Crystal record: TaTiGe2Si2 (Amm2)

This crystal was derived from TaMoGe2Si2 (Amm2; itself made from MoSi2 by substitution) by replacing Mo by Ti.

We optimised the atoms and lattice with plane-wave r2SCAN in our DFT code, keeping the symmetry. For comparison we relaxed it with PBEsol (our DFT code).

Computing times, on virtual CPUs of a shared AMD EPYC server
Method | k-points | One run
r2SCAN (our DFT code) | 8×9×9 | 72 s on 1 CPU
PBEsol (our DFT code) | 8×9×9 | 38 s on 1 CPU
r2SCAN+SOC (our DFT code) | 8×9×9 | 1.7 min on 2 CPUs
mBEEF (VASP) | 8×9×9 | not given
HSE06 (our DFT code) | 7×7×7 | 47 s on 4 CPUs
One run is the wall time to compute the 6-atom cell from scratch, at fixed geometry with those k-points, plus any analysis of its bands, orbitals and charges, which differs between methods.

The plasma energy is the unscreened one, from the bands' slopes on the Fermi surface, which was sampled on a fine grid of its own, and not on the k-mesh. It is not the plasmon's energy, which is shifted by transitions between bands. Among metals that have been measured, Drude fits to optical data mostly come within 10% of such values for simple and noble metals. They are up to about 40% lower for transition metals and their compounds, and lower still for strongly correlated ones. The mean over directions is a root mean square. Spin-orbit coupling can matter with Ta: in tests on metals with 5d elements, it lowered the plasma energy by 5% typically and 17% at most. The resistivity is only the part that phonons cause in a perfect, ordered crystal, by the Boltzmann equation with harmonic phonons and no thermal expansion. In tests, half of 74 compounds measured 1.1 to 2 times r2SCAN's value, or 1.2 to 2.1 times PBEsol's, in part from their defects. A quarter measured more, carbides often several times as much, and a few about a third less than was computed. Spin-orbit coupling is left out, and can matter with Ta: in tests with Ta, W, Re, Ir and Pt, leaving it out put the resistivity 4 to 36% low. The mean over directions is the inverse of the mean conductivity, and is near a polycrystal's value.

The crystal is orthorhombic (Amm2). Its primitive cell in JSON:
{"lattice_angstrom": [[4.675, 0.0, 0.0], [0.0, 2.3376, 4.1691], [0.0, -2.3376, 4.1691]], "species": ["Si", "Si", "Ge", "Ge", "Ti", "Ta"], "fractional": [[0.0, 0.3311, 0.3311], [0.5, 0.1667, 0.1667], [0.0, 0.6665, 0.6665], [0.5, 0.8359, 0.8359], [0.0, 0.0023, 0.0023], [0.5, 0.4975, 0.4975]]}

Property | r2SCAN | PBEsol
Formation energy (eV/atom) | −0.239 | −0.383
Volume per atom (Å³) | 15.19 | 14.99
Resistivity from phonons at 300 K (mean over directions), in μΩ cm | 22.4 | 21.2
Drude plasma energy (mean over directions), in eV | 5.12 | 4.89

It has no band gap in r2SCAN. It has none in HSE06 either.

At 0 K, r2SCAN finds no imaginary vibration in a supercell of 162 atoms.